Relaxed structures: CsAsF4

In CsAsF4, a fraction x of the Cs atoms was replaced by Rb. Every composition used one cell of 12 atoms with 2 of these sites, and the atoms and the lattice relaxed.

CsAsF4 (C2), relaxed in LDA (VASP):
{"group": "C2", "cell": {"a": 7.641, "b": 4.846, "c": 6.455, "beta": 108.65}, "sites": [["As", "2b", 0, 0.472, 0.5], ["Cs", "2a", 0, 0.004, 0], ["F", "4c", 0.1032, 0.5129, 0.8121], ["F", "4c", 0.1627, 0.7285, 0.4833]]}

CsAsF4 (C2), relaxed in MS0 (VASP):
{"group": "C2", "cell": {"a": 8.359, "b": 4.966, "c": 6.797, "beta": 113.85}, "sites": [["As", "2b", 0, 0.4769, 0.5], ["Cs", "2a", 0, 0.0078, 0], ["F", "4c", 0.1014, 0.5163, 0.8096], ["F", "4c", 0.1567, 0.7208, 0.5007]]}

CsRbAs2F8 (C2), relaxed in LDA (VASP):
{"group": "C2", "cell": {"a": 12.462, "b": 4.561, "c": 7.698, "beta": 103.16}, "sites": [["As", "4c", 0.2435, 0.4649, 0.2381], ["Cs", "2b", 0, 0.5313, 0.5], ["F", "4c", 0.0847, 0.4696, 0.1845], ["F", "4c", 0.1008, 0.0453, 0.7169], ["F", "4c", 0.2285, 0.7509, 0.0754], ["F", "4c", 0.2374, 0.7271, 0.4078], ["Rb", "2a", 0, 0.9705, 0]]}

CsRbAs2F8 (C2), relaxed in MS0 (VASP):
{"group": "C2", "cell": {"a": 12.567, "b": 4.786, "c": 8.275, "beta": 103.18}, "sites": [["As", "4c", 0.2446, 0.4732, 0.2364], ["Cs", "2b", 0, 0.5149, 0.5], ["F", "4c", 0.0867, 0.4979, 0.186], ["F", "4c", 0.0986, 0.0282, 0.7168], ["F", "4c", 0.2372, 0.7458, 0.087], ["F", "4c", 0.2437, 0.7102, 0.4023], ["Rb", "2a", 0, 0.9922, 0]]}

CsRbAs2F8 (C2), relaxed in r2SCAN (our DFT code):
{"group": "C2", "cell": {"a": 12.362, "b": 4.776, "c": 8.337, "beta": 103.08}, "sites": [["As", "4c", 0.2446, 0.4729, 0.2366], ["Cs", "2b", 0, 0.5153, 0.5], ["F", "4c", 0.0853, 0.5046, 0.1854], ["F", "4c", 0.097, 0.0273, 0.7158], ["F", "4c", 0.2394, 0.7394, 0.0893], ["F", "4c", 0.2436, 0.7083, 0.3988], ["Rb", "2a", 0, 0.9975, 0]]}

RbAsF4 (C2), relaxed in LDA (VASP):
{"group": "C2", "cell": {"a": 7.563, "b": 4.52, "c": 6.228, "beta": 109.11}, "sites": [["As", "2b", 0, 0.4638, 0.5], ["F", "4c", 0.1181, 0.5057, 0.8238], ["F", "4c", 0.1568, 0.7443, 0.4696], ["Rb", "2a", 0, 0.995, 0]]}
